Orthorhombic MgAg2GeS4 from first principles

The starting structure is a calculated one from the Alexandria database (agm004785385).

The geometry is from r2SCAN (our DFT code, 500 eV cutoff) under symmetry constraints. Values from PBEsol (our DFT code) and the machine-learned potential MACE-MPA-0 follow a separate relaxation.

Computing times, on virtual CPUs of a shared AMD EPYC server
Method | k-points | One run
r2SCAN (our DFT code) | 3×4×4 | 2.4 min on 1 CPU
r2SCAN (VASP) | 3×4×4 | not given
PBEsol (our DFT code) | 3×4×4 | 85 s on 1 CPU
revTPSS (VASP) | 3×4×4 | not given
TASK (VASP) | 3×4×4 | not given
HSE06 (VASP) | 2×2×2 | not given
MACE-MPA-0 | n/a | under 1 s on 1 CPU
One run is the wall time to compute the 16-atom cell from scratch, at fixed geometry with those k-points, plus any analysis of its bands, orbitals and charges, which differs between methods. Semilocal runs correct the energies, forces and stresses of HSE06 (VASP) for a coarse k-mesh, and a single run's time leaves them out.

The formation energy's elemental references include the S8 molecule.

Property | r2SCAN | PBEsol | MACE-MPA-0
Formation energy (eV/atom) | −0.668 | −0.549 | −0.542
Bulk modulus (GPa) | n/a | 61 | 51
Shear modulus (GPa) | n/a | 17 | 15

At 0 K, PBEsol finds no imaginary vibration at the zone centre.

Orthorhombic, Pmn21 (No. 31), with a = 7.688 Å, b = 7.072 Å, c = 6.580 Å
Mg 2a (0, 0.646, 0.521)
S 2a (0, 0.617, 0.147), 2a (0, 0.334, 0.678), 4b (0.237, 0.171, 0.118)
Ge 2a (0, 0.329, 0.015)
Ag 4b (0.259, 0.174, 0.500)

Mg has 4 S at 2.43 to 2.49 Å; Ag has 4 S at 2.52 to 2.57 Å; Ge has 4 S at 2.22 to 2.24 Å.